Relaxed structures: Mg3Y2Si3N8

One point defect at a time was put into Mg3Y2Si3N8: N vacancy (site 1 of 6); Mg vacancy (site 2 of 2); H interstitial. The perfect cell has 32 atoms. Its lattice was held, and the atoms relaxed.

A neutral N vacancy (site 1 of 6) in Mg3Y2Si3N8 (Pm), 32-atom cell, spin-polarized, relaxed in r2SCAN:
31
Lattice="-4.7823 0 -6.108 4.8564 0 -6.1708 4.8194 -6.5403 -0.0314" pbc="T T T"
N 3.211 -4.687 -11.109
Si 2.543 -3.293 -10.285
N 2.713 -3.256 -8.542
Y 0.248 -3.282 -8.273
Y 5.068 -3.258 -8.304
Y 0.21 0 -8.295
N -2.091 0 -8.222
N 2.765 0 -8.216
Mg 2.625 -4.879 -7.078
Mg 7.393 -4.891 -7.09
Mg 2.574 -1.649 -7.058
Mg -2.194 -1.662 -7.046
N 5.202 -4.897 -6.881
N 0.383 -1.643 -6.85
N 5.298 -1.703 -6.777
N 0.479 -4.837 -6.746
Si 4.81 -4.95 -5.225
Si -0.01 -1.591 -5.194
Si 0.09 -4.676 -5.087
Si 4.909 -1.864 -5.119
N 3.106 -4.681 -4.98
N 3.174 -1.854 -4.97
N -1.713 -1.859 -4.948
N 5.565 -3.47 -4.485
N 0.745 -3.07 -4.453
N 0.393 0 -4.455
Si 2.506 -3.247 -4.146
Mg -2.231 0 -4.069
Mg 2.515 0 -4.139
N 2.676 -3.285 -2.403
Y 0.215 0 -1.982

A neutral N vacancy (site 1 of 6) in Mg3Y2Si3N8 (Pm), 32-atom cell, spin-polarized, relaxed in PBEsol:
31
Lattice="-4.7623 0 -6.112 4.8348 0 -6.1739 4.7985 -6.5385 -0.031" pbc="T T T"
N 3.19 -4.694 -11.115
Si 2.534 -3.293 -10.287
N 2.707 -3.254 -8.542
Y 0.253 -3.279 -8.276
Y 5.052 -3.26 -8.307
Y 0.216 0 -8.285
N -2.079 0 -8.229
N 2.747 0 -8.23
Mg 2.617 -4.876 -7.086
Mg 7.378 -4.888 -7.091
Mg -2.181 -1.663 -7.055
Mg 2.579 -1.65 -7.06
N 5.181 -4.894 -6.888
N 0.383 -1.644 -6.857
N 0.463 -4.839 -6.763
N 5.261 -1.7 -6.794
Si 4.789 -4.95 -5.223
Si -0.009 -1.589 -5.192
Si 0.098 -4.684 -5.088
Si 4.896 -1.855 -5.119
N 3.078 -4.682 -4.991
N -1.721 -1.856 -4.96
N 3.154 -1.845 -4.972
N 5.531 -3.466 -4.476
N 0.732 -3.073 -4.446
N 0.387 0 -4.446
Si 2.497 -3.246 -4.144
Mg -2.243 0 -4.08
Mg 2.508 0 -4.139
N 2.671 -3.284 -2.399
Y 0.212 0 -1.992

A neutral Mg vacancy (site 2 of 2) in Mg3Y2Si3N8 (Pm), 32-atom cell, spin-polarized, relaxed in r2SCAN:
31
Lattice="-4.7823 0 -6.108 4.8564 0 -6.1708 4.8194 -6.5403 -0.0314" pbc="T T T"
N 3.18 -4.7 -11.068
N 0.487 -0.01 -10.603
Si 2.555 -3.28 -10.244
N 2.675 -3.353 -8.496
N 7.546 -6.454 -8.286
N 2.729 -6.382 -8.3
Y 5.127 -3.241 -8.305
Y 5.084 -6.525 -8.197
Y 0.17 -3.211 -8.248
Mg 2.524 -4.831 -7.019
Mg 7.448 -4.822 -7.009
Mg 2.676 -1.687 -7.028
N 5.328 -4.833 -6.859
N 4.868 -1.657 -6.885
N 0.369 -4.844 -6.827
N 0.553 -1.647 -6.79
Si 0.02 -4.896 -5.166
Si 4.875 -4.886 -5.234
Si 0.019 -1.64 -5.178
Si 4.818 -1.649 -5.196
N 3.162 -4.717 -5.068
N 3.135 -1.869 -4.825
N -1.576 -1.853 -4.68
N 5.266 -6.498 -4.494
N 0.764 -3.325 -4.489
N 5.575 -3.244 -4.498
Si 2.504 -3.363 -4.212
Mg 2.556 -0.005 -4.183
Mg -2.23 -0.004 -4.15
N 2.684 -3.56 -2.5
Y 5.06 -6.536 -2.096

A neutral Mg vacancy (site 2 of 2) in Mg3Y2Si3N8 (Pm), 32-atom cell, spin-polarized, relaxed in PBEsol:
31
Lattice="-4.7623 0 -6.112 4.8348 0 -6.1739 4.7985 -6.5385 -0.031" pbc="T T T"
N 3.15 -4.697 -11.11
N 0.471 -0.004 -10.591
Si 2.545 -3.288 -10.26
N 2.683 -3.375 -8.51
N 7.503 -6.487 -8.263
N 2.714 -6.398 -8.298
Y 5.127 -3.236 -8.308
Y 5.046 -6.533 -8.2
Y 0.173 -3.214 -8.249
Mg 2.538 -4.841 -7.018
Mg 7.416 -4.828 -7.045
Mg 2.669 -1.683 -7.042
N 5.279 -4.834 -6.873
N 4.881 -1.659 -6.891
N 0.373 -4.848 -6.844
N 0.543 -1.657 -6.798
Si 0.021 -4.892 -5.174
Si 4.856 -4.883 -5.227
Si 0.021 -1.644 -5.176
Si 4.809 -1.646 -5.198
N 3.137 -4.716 -5.051
N 3.112 -1.857 -4.865
N -1.585 -1.844 -4.681
N 5.235 -6.5 -4.484
N 0.746 -3.319 -4.488
N 5.54 -3.247 -4.49
Mg 2.575 -6.536 -4.153
Mg 7.352 -6.535 -4.216
Si 2.494 -3.341 -4.209
N 2.675 -3.488 -2.492
Y 0.238 -0.001 -2.068

A neutral H interstitial in Mg3Y2Si3N8 (Pm), 32-atom cell, relaxed in r2SCAN:
33
Lattice="-4.7823 0 -6.108 4.8564 0 -6.1708 4.8194 -6.5403 -0.0314" pbc="T T T"
N 3.16 -4.645 -11.144
N 5.295 -6.472 -10.662
Si 2.523 -3.23 -10.336
H 2.894 -0.998 -8.731
N 2.702 -3.194 -8.574
Y 5.058 -3.261 -8.358
Y 0.206 -3.227 -8.379
Y 4.982 -6.528 -8.319
N 2.741 -0.065 -8.315
N 2.713 -6.514 -8.24
Mg 7.452 -4.892 -7.152
Mg 2.552 -4.819 -7.118
Mg -2.224 -1.672 -7.048
N 5.331 -4.872 -6.891
N 0.368 -4.824 -6.865
Mg 2.518 -1.697 -6.947
N 5.249 -1.667 -6.864
N 0.406 -1.654 -6.834
Si 4.87 -4.854 -5.256
Si 0.012 -4.835 -5.203
Si 0.009 -1.604 -5.187
Si 4.857 -1.603 -5.214
N 3.144 -4.612 -5.081
N 3.14 -1.792 -4.959
N -1.704 -1.794 -4.95
N 5.234 -6.499 -4.508
N 0.732 -3.228 -4.499
N 5.556 -3.248 -4.533
Mg 2.546 -6.421 -4.287
Mg 7.376 -6.483 -4.191
Si 2.492 -3.235 -4.204
N 2.663 -3.303 -2.457
Y 5.144 -6.52 -2.156

A neutral H interstitial in Mg3Y2Si3N8 (Pm), 32-atom cell, relaxed in PBEsol:
33
Lattice="-4.7623 0 -6.112 4.8348 0 -6.1739 4.7985 -6.5385 -0.031" pbc="T T T"
N 3.133 -4.644 -11.159
N 5.262 -6.473 -10.657
Si 2.511 -3.225 -10.341
H 2.879 -1.028 -8.751
N 2.693 -3.188 -8.576
Y 5.04 -3.258 -8.365
Y 0.21 -3.228 -8.37
Y 4.967 -6.524 -8.317
N 2.729 -0.079 -8.327
N 2.705 -6.515 -8.248
Mg 7.429 -4.897 -7.16
Mg 2.553 -4.818 -7.125
Mg -2.206 -1.675 -7.051
N 5.303 -4.869 -6.904
N 0.36 -4.827 -6.878
Mg 2.519 -1.698 -6.948
N 5.22 -1.67 -6.876
N 0.397 -1.655 -6.842
Si 4.853 -4.846 -5.256
Si 0.015 -4.835 -5.201
Si 0.012 -1.599 -5.18
Si 4.839 -1.602 -5.214
N 3.12 -4.608 -5.093
N -1.709 -1.784 -4.954
N 3.116 -1.784 -4.961
N 5.207 -6.487 -4.502
N 0.717 -3.228 -4.496
N 5.518 -3.241 -4.527
Mg 2.537 -6.412 -4.288
Mg 7.35 -6.477 -4.192
Si 2.481 -3.232 -4.203
N 2.657 -3.305 -2.454
Y 5.124 -6.524 -2.159
